Hf8Al3GaS2 (P1)

Hf8Al3GaS2 was derived from Zr4Ga2S (C2/m) by replacing Zr by Hf, then replacing 75% of the Ga by Al in an ordered pattern.

Structure relaxed by r2SCAN in the program VASP. Relaxed separately: PBEsol (GPAW) and the machine-learned potential PET-OMAD-S.

Computing times, on virtual CPUs of a shared Intel Xeon server
Method | k-points | One run
r2SCAN (VASP) | 6×5×5 | not given
r2SCAN (GPAW) | 6×5×5 | 9.1 min on 8 CPUs
PBEsol (GPAW) | 6×5×5 | 4.4 min on 8 CPUs
PET-OMAD-S | n/a | under 1 s on 1 CPU
One run is the wall time to compute the 14-atom cell from scratch, at fixed geometry with those k-points, plus any analysis of its bands, orbitals and charges, which differs between methods.

The formation energy's elemental references include the S8 molecule. The density of states is a broadened average over interpolated bands, and can be 20% or more from the value at the Fermi level itself.

Method | Formation energy (eV/atom) | Volume per atom (Å³) | Bulk modulus (GPa) | Density of states within 0.4 eV of E_F (states/eV per atom)
r2SCAN | −0.733 | 18.99 | n/a | 0.49
PBEsol | −0.695 | 18.73 | n/a | 0.61
PET-OMAD-S | −0.709 | 18.69 | 119 | n/a

It has no band gap in r2SCAN, and the states at the Fermi level are mainly Hf d.

At 0 K, PET-OMAD-S finds no imaginary vibration in a supercell of 56 atoms. Its r2SCAN energy of mixing from Hf4Ga2S and Hf4Al2S in the C2/m structure is +5 meV/atom.

The crystal is triclinic, P1 (No. 1), with a = 6.032 Å, b = 6.934 Å, c = 6.967 Å, α = 75.4°, β = 73.2°, γ = 76.4°. Its sites are S (0.999, 0.000, 0.001), (0.000, 0.000, 0.500); Al (0.434, 0.332, 0.809), (0.437, 0.329, 0.308), (0.567, 0.668, 0.189); Ga (0.561, 0.671, 0.694); Hf (0.843, 0.377, 0.942), (0.839, 0.377, 0.449), (0.164, 0.625, 0.551), (0.157, 0.624, 0.056), (0.723, 0.939, 0.834), (0.723, 0.935, 0.336), (0.277, 0.060, 0.666), (0.277, 0.060, 0.165).